Relaxed structures: Mg3AuAg2

The outermost plane of Ag on both faces of a (101) film of Mg3AuAg2 was replaced by Li, Cu or Cd. The film has 18 atoms in its cell. They relaxed, at the in-plane lattice that an earlier step gave it.

A (101) film of Mg3AuAg2, about 9 Å thick ({310} on the underlying cubic axes), relaxed in PBEsol:
18
Lattice="10.1776 0 0 0 3.3074 0 0 0 21.3059" pbc="T T F"
Mg 5.99 0 6.618
Ag 1.316 1.654 6.652
Mg 9.292 0 7.378
Au 4.076 1.654 7.571
Ag 7.257 1.654 8.492
Mg 2.121 0 8.671
Mg 5.109 0 9.621
Ag 10.155 1.654 9.589
Mg 8.154 0 10.653
Au 3.065 1.654 10.653
Mg 1.021 0 11.685
Ag 6.152 1.654 11.717
Mg 4.008 0 12.635
Ag 9.05 1.654 12.814
Au 2.053 1.654 13.735
Mg 7.015 0 13.928
Mg 0.139 0 14.688
Ag 4.813 1.654 14.654

A (101) film of Mg3AuAg2, about 9 Å thick ({310} on the underlying cubic axes), with Li for the outermost Ag, relaxed in PBEsol:
18
Lattice="10.1776 0 0 0 3.3074 0 0 0 21.07" pbc="T T F"
Li 1.87 1.654 6.094
Mg 5.982 0 6.484
Mg 9.294 0 7.296
Au 4.108 1.654 7.505
Ag 7.237 1.654 8.369
Mg 2.112 0 8.521
Ag 10.153 1.654 9.412
Mg 5.122 0 9.547
Mg 8.154 0 10.535
Au 3.065 1.654 10.535
Mg 1.008 0 11.523
Ag 6.154 1.654 11.658
Mg 4.018 0 12.549
Ag 9.07 1.654 12.701
Au 2.021 1.654 13.565
Mg 7.013 0 13.774
Mg 0.147 0 14.586
Li 4.259 1.654 14.976

A (101) film of Mg3AuAg2, about 9 Å thick ({310} on the underlying cubic axes), with Cu for the outermost Ag, relaxed in PBEsol:
18
Lattice="10.1776 0 0 0 3.3074 0 0 0 21.07" pbc="T T F"
Mg 5.937 0 6.521
Cu 1.321 1.654 6.791
Mg 9.357 0 7.272
Au 3.954 1.654 7.38
Ag 7.276 1.654 8.351
Mg 2.104 0 8.596
Mg 5.089 0 9.458
Ag 10.167 1.654 9.494
Mg 8.154 0 10.535
Au 3.065 1.654 10.535
Mg 1.04 0 11.612
Ag 6.14 1.654 11.576
Mg 4.025 0 12.474
Ag 9.031 1.654 12.719
Au 2.175 1.654 13.69
Mg 6.951 0 13.798
Cu 4.808 1.654 14.279
Mg 0.193 0 14.549

A (101) film of Mg3AuAg2, about 9 Å thick ({310} on the underlying cubic axes), with Cd for the outermost Ag, relaxed in PBEsol:
18
Lattice="10.1776 0 0 0 3.3074 0 0 0 21.07" pbc="T T F"
Cd 1.479 1.654 6.192
Mg 6.004 0 6.474
Mg 9.276 0 7.262
Au 4.083 1.654 7.43
Ag 7.241 1.654 8.373
Mg 2.127 0 8.555
Mg 5.103 0 9.493
Ag 10.169 1.654 9.465
Mg 8.154 0 10.535
Au 3.065 1.654 10.535
Mg 1.027 0 11.577
Ag 6.138 1.654 11.605
Mg 4.002 0 12.515
Ag 9.066 1.654 12.697
Au 2.047 1.654 13.64
Mg 7.031 0 13.808
Mg 0.126 0 14.596
Cd 4.65 1.654 14.878
